Relaxed structures: BaMgAg2In2

In BaMgAg2In2, one Ba atom in 4 was replaced by Rb or Sr. All runs used one cell of 24 atoms, in which the atoms and the lattice relaxed.

BaMgAg2In2 (C2/m), relaxed in r2SCAN:
{"group": "C2/m", "cell": {"a": 8.262, "b": 4.77, "c": 8.112, "beta": 90.01}, "sites": [["Ag", "4i", 0.1667, 0.5, 0.6533], ["Ba", "2a", 0, 0, 0], ["In", "4i", 0.1666, 0.5, 0.2962], ["Mg", "2c", 0, 0, 0.5]]}

BaMgAg2In2 (C2/m), relaxed in PBEsol:
{"group": "C2/m", "cell": {"a": 8.194, "b": 4.731, "c": 7.951, "beta": 90.02}, "sites": [["Ag", "4i", 0.1666, 0.5, 0.6535], ["Ba", "2a", 0, 0, 0], ["In", "4i", 0.1666, 0.5, 0.2915], ["Mg", "2c", 0, 0, 0.5]]}

Rb substituting for Ba in BaMgAg2In2 (C2/m), 1 in 4, relaxed in r2SCAN:
{"group": "C2/m", "cell": {"a": 16.413, "b": 9.544, "c": 11.639, "beta": 134.83}, "sites": [["Ag", "4i", 0.0019, 0.5, 0.6681], ["Ag", "4i", 0.013, 0, 0.665], ["Ag", "8j", 0.2414, 0.2475, 0.8324], ["Ba", "2b", 0, 0.5, 0], ["Ba", "4f", 0.25, 0.25, 0.5], ["In", "4i", 0.1779, 0.5, 0.6672], ["In", "4i", 0.1889, 0, 0.6653], ["In", "8j", 0.0666, 0.2489, 0.8335], ["Mg", "4h", 0, 0.2488, 0.5], ["Mg", "4i", 0.25, 0, 0.999], ["Rb", "2a", 0, 0, 0]]}

Rb substituting for Ba in BaMgAg2In2 (C2/m), 1 in 4, relaxed in PBEsol:
{"group": "C2/m", "cell": {"a": 16.092, "b": 9.467, "c": 11.478, "beta": 134.46}, "sites": [["Ag", "4i", 0.0002, 0.5, 0.6679], ["Ag", "4i", 0.0127, 0, 0.6644], ["Ag", "8j", 0.2421, 0.2474, 0.8327], ["Ba", "2b", 0, 0.5, 0], ["Ba", "4f", 0.25, 0.25, 0.5], ["In", "4i", 0.1794, 0.5, 0.6675], ["In", "4i", 0.1914, 0, 0.6654], ["In", "8j", 0.0647, 0.2484, 0.8333], ["Mg", "4h", 0, 0.2494, 0.5], ["Mg", "4i", 0.2491, 0.5, 0.0005], ["Rb", "2a", 0, 0, 0]]}

Sr substituting for Ba in BaMgAg2In2 (C2/m), 1 in 4, relaxed in r2SCAN:
{"group": "C2/m", "cell": {"a": 15.991, "b": 9.541, "c": 11.487, "beta": 134.1}, "sites": [["Ag", "4i", 0.1596, 0, 0.6662], ["Ag", "4i", 0.1686, 0.5, 0.6685], ["Ag", "8j", 0.0885, 0.2489, 0.8334], ["Ba", "2b", 0, 0.5, 0], ["Ba", "4f", 0.25, 0.25, 0.5], ["In", "4i", 0.0138, 0.5, 0.3334], ["In", "4i", 0.022, 0, 0.3318], ["In", "8j", 0.2295, 0.2496, 0.1656], ["Mg", "4h", 0, 0.248, 0.5], ["Mg", "4i", 0.2482, 0, 0.9987], ["Sr", "2a", 0, 0, 0]]}

Sr substituting for Ba in BaMgAg2In2 (C2/m), 1 in 4, relaxed in PBEsol:
{"group": "C2/m", "cell": {"a": 15.654, "b": 9.476, "c": 11.327, "beta": 133.7}, "sites": [["Ag", "4i", 0.0015, 0, 0.3314], ["Ag", "4i", 0.0059, 0.5, 0.666], ["Ag", "8j", 0.2463, 0.2512, 0.8334], ["Ba", "2b", 0, 0.5, 0], ["Ba", "4f", 0.25, 0.25, 0.5], ["In", "4i", 0.1821, 0, 0.6667], ["In", "4i", 0.1924, 0.5, 0.6681], ["In", "8j", 0.0622, 0.2499, 0.8342], ["Mg", "4h", 0, 0.2518, 0.5], ["Mg", "4i", 0.2494, 0, 0.0011], ["Sr", "2a", 0, 0, 0]]}
